Relaxed structures: In2GaP2Sb

In In2GaP2Sb, every Ga atom was replaced by B or Al. Each began in the structure of In2GaP2Sb, and the atoms and the lattice relaxed within its symmetry.

In2GaP2Sb (P3m1), relaxed in PBEsol (our DFT code):
{"group": "P3m1", "cell": {"a": 4.193, "c": 10.436}, "sites": [["Ga", "1a", 0, 0, 0.0205], ["In", "1b", "1/3", "2/3", 0.3263], ["In", "1c", "2/3", "1/3", 0.6484], ["P", "1b", "1/3", "2/3", 0.0813], ["P", "1c", "2/3", "1/3", 0.4067], ["Sb", "1a", 0, 0, 0.7669]]}

In2GaP2Sb (P3m1), relaxed in PBEsol+D3(BJ) (GPAW):
{"group": "P3m1", "cell": {"a": 4.148, "c": 10.33}, "sites": [["Ga", "1a", 0, 0, 0.0205], ["In", "1b", "1/3", "2/3", 0.3263], ["In", "1c", "2/3", "1/3", 0.6481], ["P", "1b", "1/3", "2/3", 0.0814], ["P", "1c", "2/3", "1/3", 0.4065], ["Sb", "1a", 0, 0, 0.7672]]}

In2GaP2Sb (P3m1), relaxed in r2SCAN (our DFT code):
{"group": "P3m1", "cell": {"a": 4.217, "c": 10.468}, "sites": [["Ga", "1a", 0, 0, 0.0184], ["In", "1b", "1/3", "2/3", 0.3272], ["In", "1c", "2/3", "1/3", 0.6496], ["P", "1b", "1/3", "2/3", 0.0817], ["P", "1c", "2/3", "1/3", 0.4073], ["Sb", "1a", 0, 0, 0.7658]]}

In2GaP2Sb (P3m1), relaxed in MS-B86bl (VASP):
{"group": "P3m1", "cell": {"a": 4.23, "c": 10.531}, "sites": [["Ga", "1a", 0, 0, 0.0178], ["In", "1b", "1/3", "2/3", 0.3272], ["In", "1c", "2/3", "1/3", 0.6498], ["P", "1b", "1/3", "2/3", 0.0819], ["P", "1c", "2/3", "1/3", 0.4079], ["Sb", "1a", 0, 0, 0.7654]]}

In2GaP2Sb (P3m1), relaxed in HSE06 (our DFT code):
{"group": "P3m1", "cell": {"a": 4.215, "c": 10.46}, "sites": [["Ga", "1a", 0, 0, 0.0185], ["In", "1b", "1/3", "2/3", 0.3273], ["In", "1c", "2/3", "1/3", 0.6496], ["P", "1b", "1/3", "2/3", 0.0819], ["P", "1c", "2/3", "1/3", 0.4073], ["Sb", "1a", 0, 0, 0.7653]]}

In2GaP2Sb (P3m1), relaxed in vdW-DF-cx (SIESTA):
{"group": "P3m1", "cell": {"a": 4.239, "c": 10.544}, "sites": [["Ga", "1a", 0, 0, 0.0207], ["In", "1b", "1/3", "2/3", 0.3264], ["In", "1c", "2/3", "1/3", 0.6484], ["P", "1b", "1/3", "2/3", 0.0814], ["P", "1c", "2/3", "1/3", 0.4065], ["Sb", "1a", 0, 0, 0.7665]]}

In2BP2Sb (P3m1), unstable to distortion according to a learned potential, relaxed in PBEsol+D3(BJ) (GPAW):
{"group": "P3m1", "cell": {"a": 3.87, "c": 10.23}, "sites": [["B", "1a", 0, 0, 0.0183], ["In", "1b", "1/3", "2/3", 0.3085], ["In", "1c", "2/3", "1/3", 0.6506], ["P", "1b", "1/3", "2/3", 0.0636], ["P", "1c", "2/3", "1/3", 0.4107], ["Sb", "1a", 0, 0, 0.7982]]}

In2BP2Sb (P3m1), unstable to distortion according to a learned potential, relaxed in r2SCAN (our DFT code):
{"group": "P3m1", "cell": {"a": 4.017, "c": 10.21}, "sites": [["B", "1a", 0, 0, 0.0139], ["In", "1b", "1/3", "2/3", 0.3143], ["In", "1c", "2/3", "1/3", 0.6547], ["P", "1b", "1/3", "2/3", 0.0651], ["P", "1c", "2/3", "1/3", 0.4102], ["Sb", "1a", 0, 0, 0.7917]]}

In2BP2Sb (P3m1), unstable to distortion according to a learned potential, relaxed in MS-B86bl (VASP):
{"group": "P3m1", "cell": {"a": 4.013, "c": 10.278}, "sites": [["B", "1a", 0, 0, 0.0145], ["In", "1b", "1/3", "2/3", 0.3135], ["In", "1c", "2/3", "1/3", 0.655], ["P", "1b", "1/3", "2/3", 0.0645], ["P", "1c", "2/3", "1/3", 0.4105], ["Sb", "1a", 0, 0, 0.792]]}

In2BP2Sb (P3m1), unstable to distortion according to a learned potential, relaxed in HSE06 (our DFT code):
{"group": "P3m1", "cell": {"a": 4.003, "c": 10.19}, "sites": [["B", "1a", 0, 0, 0.0145], ["In", "1b", "1/3", "2/3", 0.3138], ["In", "1c", "2/3", "1/3", 0.6548], ["P", "1b", "1/3", "2/3", 0.0645], ["P", "1c", "2/3", "1/3", 0.4102], ["Sb", "1a", 0, 0, 0.7923]]}

In2BP2Sb (P3m1), unstable to distortion according to a learned potential, relaxed in vdW-DF-cx (SIESTA):
{"group": "P3m1", "cell": {"a": 3.997, "c": 10.34}, "sites": [["B", "1a", 0, 0, 0.0172], ["In", "1b", "1/3", "2/3", 0.3114], ["In", "1c", "2/3", "1/3", 0.6527], ["P", "1b", "1/3", "2/3", 0.064], ["P", "1c", "2/3", "1/3", 0.4096], ["Sb", "1a", 0, 0, 0.795]]}

In2AlP2Sb (P3m1), relaxed in PBEsol (our DFT code):
{"group": "P3m1", "cell": {"a": 4.192, "c": 10.427}, "sites": [["Al", "1a", 0, 0, 0.0202], ["In", "1b", "1/3", "2/3", 0.327], ["In", "1c", "2/3", "1/3", 0.649], ["P", "1b", "1/3", "2/3", 0.0805], ["P", "1c", "2/3", "1/3", 0.407], ["Sb", "1a", 0, 0, 0.7662]]}

In2AlP2Sb (P3m1), relaxed in PBEsol+D3(BJ) (GPAW):
{"group": "P3m1", "cell": {"a": 4.141, "c": 10.322}, "sites": [["Al", "1a", 0, 0, 0.0211], ["In", "1b", "1/3", "2/3", 0.3264], ["In", "1c", "2/3", "1/3", 0.6485], ["P", "1b", "1/3", "2/3", 0.0801], ["P", "1c", "2/3", "1/3", 0.4067], ["Sb", "1a", 0, 0, 0.7673]]}

In2AlP2Sb (P3m1), relaxed in MS-B86bl (VASP):
{"group": "P3m1", "cell": {"a": 4.223, "c": 10.536}, "sites": [["Al", "1a", 0, 0, 0.019], ["In", "1b", "1/3", "2/3", 0.3272], ["In", "1c", "2/3", "1/3", 0.6499], ["P", "1b", "1/3", "2/3", 0.0809], ["P", "1c", "2/3", "1/3", 0.4079], ["Sb", "1a", 0, 0, 0.7652]]}

In2AlP2Sb (P3m1), relaxed in HSE06 (our DFT code):
{"group": "P3m1", "cell": {"a": 4.208, "c": 10.453}, "sites": [["Al", "1a", 0, 0, 0.0187], ["In", "1b", "1/3", "2/3", 0.3273], ["In", "1c", "2/3", "1/3", 0.65], ["P", "1b", "1/3", "2/3", 0.0809], ["P", "1c", "2/3", "1/3", 0.4074], ["Sb", "1a", 0, 0, 0.7656]]}

In2AlP2Sb (P3m1), relaxed in vdW-DF-cx (SIESTA):
{"group": "P3m1", "cell": {"a": 4.229, "c": 10.525}, "sites": [["Al", "1a", 0, 0, 0.0203], ["In", "1b", "1/3", "2/3", 0.3267], ["In", "1c", "2/3", "1/3", 0.6494], ["P", "1b", "1/3", "2/3", 0.0802], ["P", "1c", "2/3", "1/3", 0.4069], ["Sb", "1a", 0, 0, 0.7664]]}

In2AlP2Sb (P3m1), held on the lattice of In2GaP2Sb, relaxed in PBEsol (our DFT code):
{"group": "P3m1", "cell": {"a": 4.193, "c": 10.436}, "sites": [["Al", "1a", 0, 0, 0.0201], ["In", "1b", "1/3", "2/3", 0.327], ["In", "1c", "2/3", "1/3", 0.649], ["P", "1b", "1/3", "2/3", 0.0806], ["P", "1c", "2/3", "1/3", 0.4071], ["Sb", "1a", 0, 0, 0.7662]]}

In2AlP2Sb (P3m1), held on the lattice of In2GaP2Sb, relaxed in PBEsol+D3(BJ) (GPAW):
{"group": "P3m1", "cell": {"a": 4.148, "c": 10.33}, "sites": [["Al", "1a", 0, 0, 0.021], ["In", "1b", "1/3", "2/3", 0.3265], ["In", "1c", "2/3", "1/3", 0.6486], ["P", "1b", "1/3", "2/3", 0.0801], ["P", "1c", "2/3", "1/3", 0.4067], ["Sb", "1a", 0, 0, 0.7671]]}

In2AlP2Sb (P3m1), held on the lattice of In2GaP2Sb, relaxed in r2SCAN (our DFT code):
{"group": "P3m1", "cell": {"a": 4.217, "c": 10.468}, "sites": [["Al", "1a", 0, 0, 0.0189], ["In", "1b", "1/3", "2/3", 0.3274], ["In", "1c", "2/3", "1/3", 0.6499], ["P", "1b", "1/3", "2/3", 0.0808], ["P", "1c", "2/3", "1/3", 0.4074], ["Sb", "1a", 0, 0, 0.7657]]}

In2AlP2Sb (P3m1), held on the lattice of In2GaP2Sb, relaxed in MS-B86bl (VASP):
{"group": "P3m1", "cell": {"a": 4.23, "c": 10.529}, "sites": [["Al", "1a", 0, 0, 0.019], ["In", "1b", "1/3", "2/3", 0.3274], ["In", "1c", "2/3", "1/3", 0.6501], ["P", "1b", "1/3", "2/3", 0.0809], ["P", "1c", "2/3", "1/3", 0.4078], ["Sb", "1a", 0, 0, 0.7649]]}

In2AlP2Sb (P3m1), held on the lattice of In2GaP2Sb, relaxed in HSE06 (our DFT code):
{"group": "P3m1", "cell": {"a": 4.215, "c": 10.46}, "sites": [["Al", "1a", 0, 0, 0.0187], ["In", "1b", "1/3", "2/3", 0.3274], ["In", "1c", "2/3", "1/3", 0.6502], ["P", "1b", "1/3", "2/3", 0.0809], ["P", "1c", "2/3", "1/3", 0.4074], ["Sb", "1a", 0, 0, 0.7654]]}

In2AlP2Sb (P3m1), held on the lattice of In2GaP2Sb, relaxed in vdW-DF-cx (SIESTA):
{"group": "P3m1", "cell": {"a": 4.239, "c": 10.543}, "sites": [["Al", "1a", 0, 0, 0.0202], ["In", "1b", "1/3", "2/3", 0.3268], ["In", "1c", "2/3", "1/3", 0.6494], ["P", "1b", "1/3", "2/3", 0.0803], ["P", "1c", "2/3", "1/3", 0.407], ["Sb", "1a", 0, 0, 0.7662]]}
